Relaxed structures: ScPdZnAl

In ScPdZnAl, every Sc atom was replaced by Y or Lu. Each began in the structure of ScPdZnAl, and the atoms and the lattice relaxed within its symmetry.

YPdZnAl (F-43m), held on the lattice of ScPdZnAl, relaxed in PBE (VASP):
{"group": "F-43m", "cell": {"a": 6.398}, "sites": [["Al", "4a", 0, 0, 0], ["Pd", "4d", 0.25, 0.25, 0.75], ["Y", "4b", 0, 0, 0.5], ["Zn", "4c", 0.25, 0.25, 0.25]]}
